Computed properties of VW3Cr4 (P4/mmm)

The starting structure is a calculated one from the Alexandria database (agm005996464).

Structure relaxed by r2SCAN in our DFT code. Also run on that structure: the hybrid HSE06 (our DFT code). Relaxed separately: PBEsol (our DFT code) and the machine-learned potential SevenNet-l3i5.

Computing times, on virtual CPUs of a shared AMD EPYC server
Method | k-points | One run
r2SCAN (our DFT code) | 13×13×3 | 38 s on 1 CPU
r2SCAN (VASP) | 13×13×3 | not given
PBEsol (our DFT code) | 13×13×3 | 29 s on 1 CPU
r2SCAN+rVV10 (our DFT code) | 13×13×3 | 28 s on 1 CPU
HSE06 (our DFT code) | 12×12×3 | 26 s on 8 CPUs
HSEsol (our DFT code) | 12×12×3 | 34 s on 8 CPUs
SevenNet-l3i5 | n/a | under 1 s on 1 CPU
PBEsol+DMFT (w2dynamics) | 12×12×4 | not given
One run is the wall time to compute the 8-atom cell from scratch, at fixed geometry with those k-points, plus any analysis of its bands, orbitals and charges, which differs between methods. DMFT's k-points and times are for primitive cells, which can have fewer atoms, and one run covers its bands and all the iterations of its loop.

The properties listed below are for a state with no moment on Cr. HSE06 tends to make a metal's bands too wide and its moments too large, so a GGA is often nearer to measurement. The density of states is a broadened average over interpolated bands, and can be 20% or more from the value at the Fermi level itself.

The crystal is tetragonal (P4/mmm). Its primitive cell in extended XYZ format, in Å:
8
Lattice="2.9906 0 0 0 2.9906 0 0 0 11.9047" pbc="T T T"
V 0 0 0
Cr 1.495 1.495 1.437
Cr 1.495 1.495 10.467
Cr 1.495 1.495 4.449
Cr 1.495 1.495 7.456
W 0 0 5.952
W 0 0 2.923
W 0 0 8.981

Formation energy (eV/atom): r2SCAN gives 0.109, PBEsol gives −0.009, SevenNet-l3i5 gives −0.063
Volume per atom (Å³): r2SCAN gives 13.31, PBEsol gives 13.09, SevenNet-l3i5 gives 13.21
Bulk modulus (GPa): PBEsol gives 285, SevenNet-l3i5 gives 293
Density of states at E_F (states/eV per atom): r2SCAN gives 0.57, HSE06 gives 0.47, PBEsol gives 0.61
Shear modulus (GPa): PBEsol gives 124, SevenNet-l3i5 gives 77
Debye temperature from elasticity (K): PBEsol gives 440, SevenNet-l3i5 gives 350
Highest phonon at Γ (cm⁻¹): PBEsol gives 347, SevenNet-l3i5 gives 298

It has no band gap in r2SCAN, and the states at the Fermi level are mainly Cr d. It has none in HSE06 or HSEsol either. Dynamical mean-field theory (PBEsol+DMFT in w2dynamics; U = 4.5 eV and J = 0.7 eV on Cr d; U = 4.9 eV and J = 0.64 eV on V d) describes the paramagnet at 600 K. Such results depend on U and J. The paramagnet is a Fermi liquid. It has a mass enhancement of 1.2 and no large unscreened d moment.

At 0 K, PBEsol finds no imaginary vibration at the zone centre. In r2SCAN it is unstable against its elements.